Relaxed structures: Ba5Nb4O15

In Ba5Nb4O15, one Nb atom in 4 (6-fold site) was replaced by Te or Au. All runs used one cell of 24 atoms, in which the atoms and the lattice relaxed.

Te substituting for Nb (6-fold site) in Ba5Nb4O15 (P-3m1), 1 in 4, spin-polarized, relaxed in HSE06 (our DFT code):
24
Lattice="5.8292 0 0 -2.9146 5.0483 0 0 0 11.8539" pbc="T T T"
Ba 0 0 0.007
O 2.915 0.059 0.014
O 1.509 2.494 0.014
O 4.32 2.494 0.014
Nb 2.915 1.683 1.285
O 1.485 0.858 2.283
O 4.344 0.858 2.283
O 2.915 3.333 2.283
Ba 0 3.366 2.495
Nb 0 0 3.755
O 0 1.638 4.575
O -1.496 4.229 4.575
O 1.496 4.229 4.575
Ba 2.915 1.683 5.103
Ba 0 3.366 6.76
O 1.415 0.817 7.257
O 4.414 0.817 7.257
O 2.915 3.414 7.257
Nb 0 0 8.078
Ba 2.915 1.683 9.377
O 0 1.709 9.555
O -1.435 4.194 9.555
O 1.435 4.194 9.555
Te 0 3.366 10.627

Te substituting for Nb (6-fold site) in Ba5Nb4O15 (P-3m1), 1 in 4, spin-polarized, relaxed in PBEsol (our DFT code):
24
Lattice="5.8033 0 0 -2.9016 5.0258 0 0 0 11.7795" pbc="T T T"
Ba 0 0 0.001
O 2.902 0.052 0.02
O 1.496 2.487 0.02
O 4.308 2.487 0.02
Nb 2.902 1.675 1.287
O 1.467 0.847 2.287
O 4.336 0.847 2.287
O 2.902 3.332 2.287
Ba 0 3.351 2.501
Nb 0 0 3.75
O 0 1.652 4.571
O -1.471 4.2 4.571
O 1.471 4.2 4.571
Ba 2.902 1.675 5.072
Ba 0 3.351 6.721
O 1.428 0.824 7.181
O 4.375 0.824 7.181
O 2.902 3.377 7.181
Nb 0 0 8.012
Ba 2.902 1.675 9.286
O 0 1.668 9.477
O -1.457 4.192 9.477
O 1.457 4.192 9.477
Te 0 3.351 10.558

Te substituting for Nb (6-fold site) in Ba5Nb4O15 (P-3m1), 1 in 4, spin-polarized, relaxed in r2SCAN (our DFT code):
24
Lattice="5.8464 0 0 -2.9232 5.0631 0 0 0 11.8591" pbc="T T T"
Ba 0 0 0.007
O 2.923 0.06 0.014
O 1.514 2.501 0.014
O 4.333 2.501 0.014
Nb 2.923 1.688 1.291
O 1.486 0.858 2.296
O 4.361 0.858 2.296
O 2.923 3.348 2.296
Ba 0 3.375 2.499
Nb 0 0 3.772
O 0 1.651 4.593
O -1.494 4.238 4.593
O 1.494 4.238 4.593
Ba 2.923 1.688 5.094
Ba 0 3.375 6.776
O 1.426 0.823 7.245
O 4.42 0.823 7.245
O 2.923 3.416 7.245
Nb 0 0 8.069
Ba 2.923 1.688 9.375
O 0 1.709 9.547
O -1.443 4.208 9.547
O 1.443 4.208 9.547
Te 0 3.375 10.625

Au substituting for Nb (6-fold site) in Ba5Nb4O15 (P-3m1), 1 in 4, relaxed in HSE06 (our DFT code):
24
Lattice="5.7793 0 0 -2.8897 5.005 0 0 0 11.8093" pbc="T T T"
Nb 2.89 1.668 1.239
O 1.484 0.857 2.24
O 4.295 0.857 2.24
O 2.89 3.291 2.24
Ba 0 3.337 2.46
Nb 0 0 3.737
O 0 1.632 4.55
O -1.477 4.189 4.55
O 1.477 4.189 4.55
Ba 2.89 1.668 5.106
Ba 0 3.337 6.83
O 1.4 0.808 7.241
O 4.38 0.808 7.241
O 2.89 3.389 7.241
Nb 0 0 8.098
Ba 2.89 1.668 9.369
O 0 1.701 9.535
O -1.416 4.155 9.535
O 1.417 4.155 9.535
Au 0 3.337 10.651
Ba 0 0 11.751
O 2.89 0.005 11.796
O 1.449 2.5 11.796
O 4.331 2.5 11.796

Au substituting for Nb (6-fold site) in Ba5Nb4O15 (P-3m1), 1 in 4, relaxed in PBEsol (our DFT code):
24
Lattice="5.754 0 0 -2.877 4.9831 0 0 0 11.7213" pbc="T T T"
Nb 2.877 1.661 1.228
O 1.464 0.846 2.246
O 4.289 0.846 2.246
O 2.877 3.292 2.246
Ba 0 3.322 2.464
Nb 0 0 3.725
O 0 1.645 4.546
O -1.452 4.161 4.546
O 1.452 4.161 4.546
Ba 2.877 1.661 5.052
Ba 0 3.322 6.767
O 1.409 0.813 7.158
O 4.345 0.813 7.158
O 2.877 3.357 7.158
Nb 0 0 8.035
Ba 2.877 1.661 9.27
O 0 1.673 9.444
O -1.428 4.147 9.444
O 1.428 4.147 9.444
Au 0 3.322 10.564
Ba 0 0 11.672
O 2.877 0.012 11.714
O 1.449 2.486 11.714
O 4.305 2.486 11.714

Au substituting for Nb (6-fold site) in Ba5Nb4O15 (P-3m1), 1 in 4, relaxed in r2SCAN (our DFT code):
24
Lattice="5.7993 0 0 -2.8997 5.0224 0 0 0 11.8161" pbc="T T T"
Nb 2.9 1.674 1.245
O 1.485 0.858 2.258
O 4.314 0.858 2.258
O 2.9 3.307 2.258
Ba 0 3.348 2.465
Nb 0 0 3.755
O 0 1.644 4.57
O -1.475 4.2 4.57
O 1.475 4.2 4.57
Ba 2.9 1.674 5.092
Ba 0 3.348 6.836
O 1.41 0.814 7.227
O 4.39 0.814 7.227
O 2.9 3.395 7.227
Nb 0 0 8.092
Ba 2.9 1.674 9.366
O 0 1.697 9.523
O -1.43 4.174 9.523
O 1.43 4.174 9.523
Au 0 3.348 10.651
Ba 0 0 11.761
O 2.9 0.01 11.809
O 1.459 2.506 11.809
O 4.341 2.506 11.809

Au substituting for Nb (6-fold site) in Ba5Nb4O15 (P-3m1), 1 in 4, relaxed in SG4 (VASP):
24
Lattice="5.7534 0 0 -2.8767 4.9826 0 0 0 11.7201" pbc="T T T"
Nb 2.877 1.661 1.228
O 1.465 0.846 2.247
O 4.288 0.846 2.247
O 2.877 3.291 2.247
Ba 0 3.322 2.462
Nb 0 0 3.723
O 0 1.644 4.544
O -1.453 4.161 4.544
O 1.453 4.161 4.544
Ba 2.877 1.661 5.048
Ba 0 3.322 6.769
O 1.408 0.813 7.157
O 4.345 0.813 7.157
O 2.877 3.357 7.157
Nb 0 0 8.034
Ba 2.877 1.661 9.27
O 0 1.671 9.442
O -1.43 4.147 9.442
O 1.43 4.147 9.442
Au 0 3.322 10.564
Ba 0 0 11.67
O 2.877 0.013 11.714
O 1.45 2.485 11.714
O 4.303 2.485 11.714
